Relaxed structures: Ca2LaRh

Films of Ca2LaRh with (110) faces were cut to different thicknesses. Each has the bulk's composition, and bare surfaces. Indices refer to the conventional cell of the ordered crystal (Cmcm). The in-plane lattice was held at the bulk's, and all atoms relaxed.

The (110) surface of Ca2LaRh (Cmcm), 3.7 Å film, relaxed in r2SCAN:
8
Lattice="9.855 0 0 0 6.8446 0 0 0 16.1061" pbc="T T F"
La 2.464 0.266 6.215
Ca 0.153 3.745 7.087
Ca 4.774 3.745 7.087
Rh 2.464 1.888 7.793
Rh 7.391 2.582 8.313
Ca 5.081 0.726 9.019
Ca 9.702 0.726 9.019
La 7.391 4.205 9.891

The (110) surface of Ca2LaRh (Cmcm), 3.7 Å film, relaxed in PBEsol:
8
Lattice="9.6739 0 0 0 6.6637 0 0 0 16.1061" pbc="T T F"
La 2.418 0.283 6.219
Ca 0.104 3.645 7.061
Ca 4.733 3.645 7.061
Rh 2.418 1.892 7.828
Rh 7.255 2.46 8.278
Ca 4.941 0.708 9.045
Ca 9.57 0.708 9.045
La 7.255 4.069 9.887

The (110) surface of Ca2LaRh (Cmcm), 7.5 Å film, relaxed in r2SCAN:
16
Lattice="9.855 0 0 0 6.8446 0 0 0 19.85" pbc="T T F"
La 2.464 0.774 6.45
Ca 0.371 4.007 7.362
Ca 4.557 4.007 7.362
Rh 7.391 3.072 7.683
Rh 2.464 1.971 8.469
Ca 5.686 0.808 8.603
Ca 9.096 0.808 8.603
La 7.391 4.002 9.895
La 2.464 6.126 9.955
Ca 0.759 2.476 11.247
Ca 4.169 2.476 11.247
Rh 7.391 1.312 11.381
Rh 2.464 0.212 12.167
Ca 5.298 6.121 12.488
Ca 9.484 6.121 12.488
La 7.391 2.51 13.4

The (110) surface of Ca2LaRh (Cmcm), 7.5 Å film, relaxed in PBEsol:
16
Lattice="9.6739 0 0 0 6.6637 0 0 0 19.85" pbc="T T F"
La 2.418 0.754 6.485
Ca 0.364 3.907 7.371
Ca 4.473 3.907 7.371
Rh 7.255 3.015 7.704
Rh 2.418 1.933 8.536
Ca 5.57 0.78 8.614
Ca 8.941 0.78 8.614
La 7.255 3.948 9.921
La 2.418 5.913 9.929
Ca 0.733 2.417 11.236
Ca 4.104 2.417 11.236
Rh 7.255 1.264 11.314
Rh 2.418 0.182 12.146
Ca 5.201 5.954 12.479
Ca 9.31 5.954 12.479
La 7.255 2.443 13.365

The (110) surface of Ca2LaRh (Cmcm), 11.2 Å film, relaxed in r2SCAN:
24
Lattice="9.855 0 0 0 6.8446 0 0 0 23.594" pbc="T T F"
La 2.464 0.678 6.52
Ca 0.424 3.972 7.385
Ca 4.503 3.972 7.385
Rh 7.391 3.003 7.631
Rh 2.464 1.89 8.547
Ca 5.675 0.788 8.597
Ca 9.108 0.788 8.597
La 7.391 4.018 9.79
La 2.464 6.216 10.097
Rh 7.391 1.583 11.088
Ca 0.709 2.601 11.217
Ca 4.219 2.601 11.217
Ca 5.636 6.34 12.377
Ca 9.146 6.34 12.377
Rh 2.464 0.514 12.506
La 7.391 2.726 13.497
La 2.464 4.924 13.804
Rh 7.391 0.207 15.047
Ca 0.747 1.309 14.997
Ca 4.18 1.309 14.997
Rh 2.464 5.938 15.963
Ca 5.352 4.97 16.209
Ca 9.431 4.97 16.209
La 7.391 1.419 17.074

The (110) surface of Ca2LaRh (Cmcm), 11.2 Å film, relaxed in PBEsol:
24
Lattice="9.6739 0 0 0 6.6637 0 0 0 23.594" pbc="T T F"
La 2.418 0.664 6.577
Ca 0.416 3.879 7.417
Ca 4.421 3.879 7.417
Rh 7.255 2.955 7.656
Ca 5.563 0.769 8.63
Ca 8.948 0.769 8.63
Rh 2.418 1.853 8.634
La 7.255 3.969 9.823
La 2.418 6.003 10.096
Rh 7.255 1.552 11.086
Ca 0.678 2.544 11.224
Ca 4.159 2.544 11.224
Ca 5.515 6.161 12.37
Ca 8.996 6.161 12.37
Rh 2.418 0.49 12.508
La 7.255 2.702 13.498
La 2.418 4.737 13.771
Rh 7.255 0.189 14.96
Ca 0.726 1.272 14.964
Ca 4.111 1.272 14.964
Rh 2.418 5.75 15.938
Ca 5.253 4.826 16.177
Ca 9.258 4.826 16.177
La 7.255 1.378 17.017
